Magnetic moments of CsRbVF5 (Cmcm)

The starting structure is that of Cs2SbF5 (Cmcm), with Sb replaced by V, and the Cs on one of its sites replaced by Rb.

VASP relaxed the atoms and the lattice in PBE+U, with PBE PAW potentials (F, V_pv, Rb_sv, Cs_sv), a 520 eV cutoff, Gaussian smearing of 0.05 eV, U = 3.25 eV on V d and 4×4×3 k-points along the computed cell's own vectors. r2SCAN was run once at that geometry, with no U, from the same starting spins. The spins are collinear and spin–orbit coupling is left out, so no moment has an orbital part. An atom's moment is the part within a sphere round it, so the atoms' moments needn't add up to the cell's. In a test, such moments on V to Ni lay typically 0.2 to 0.4 μB from measured ordered moments. In a test, a search of spin orders like the one below ended with antiparallel spins for three in four known antiferromagnets, and with parallel ones for seven in eight ferromagnets.

Computing times, on virtual CPUs of a shared Intel Xeon server
Method | k-points | Work | Runs | Total CPU time
PBE+U (VASP) | 4×4×3 | 1 cell of 16 atoms, relaxed | 4 | 96 min
r2SCAN (VASP) | 4×4×3 | 1 cell of 16 atoms, fixed geometry | 1 | 82 min
A total includes any relaxation, mostly from another method's geometry, and further runs for band edges, spin states, other properties or references, whose cells and meshes can differ.

The PBE+U formation energy is against the pure elements, each relaxed by the same method but with no U on V. It includes the fitted corrections of Wang et al. (2021) that the Materials Project uses: −0.462 eV for each F and −1.700 eV for each V. In a test on known compounds, such values lay typically 0.05 eV per atom from measured enthalpies, and over 0.18 in one case of ten. It doesn't show whether the crystal is stable against other compounds.

Net spin moment of the 16-atom cell: PBE+U gives 4.00 μB, r2SCAN gives 4.00 μB
Formation energy: PBE+U gives −3.131 eV/atom
Volume: PBE+U gives 20.36 Å³ per atom

In PBE+U the state given has parallel spins, and a gap at the computed k-points. Its spins started with sizes of 3 μB on V. The crystal was first relaxed from a start with parallel spins, and one other pattern of signs was then tried at that geometry. The first state is the one given. The other had antiparallel spins that cancel, and lay within 1 meV per atom of V of it, above or below. So small a difference leaves the true order open. The relaxation kept the symmetry of the atoms and their starting spins. Any distortions of under 0.02 Å were then averaged out.

The crystal is orthorhombic (Cmcm). Its 16-atom cell in POSCAR format:
CsRbVF5
1.0
3.1912 -7.5183 0
3.1912 7.5183 0
0 0 6.7884
F V Rb Cs
10 2 2 2
Direct
0.1127 0.3189 0.051
0.8873 0.6811 0.949
0.8873 0.6811 0.551
0.6811 0.8873 0.449
0.1127 0.3189 0.449
0.3189 0.1127 0.551
0.3189 0.1127 0.949
0.6811 0.8873 0.051
0.7556 0.2444 0.25
0.2444 0.7556 0.75
0.8858 0.1142 0.25
0.1142 0.8858 0.75
0.5562 0.4438 0.25
0.4438 0.5562 0.75
0.2443 0.7557 0.25
0.7557 0.2443 0.75

Spin moments in μB, in the same order of atoms:
PBE+U: 0.00 0.00 0.00 0.00 0.00 0.00 0.00 0.00 0.02 0.02 1.89 1.89 0.00 0.00 0.00 0.00
r2SCAN: 0.00 0.00 0.00 0.00 0.00 0.00 0.00 0.00 0.03 0.03 1.84 1.84 0.00 0.00 0.00 0.00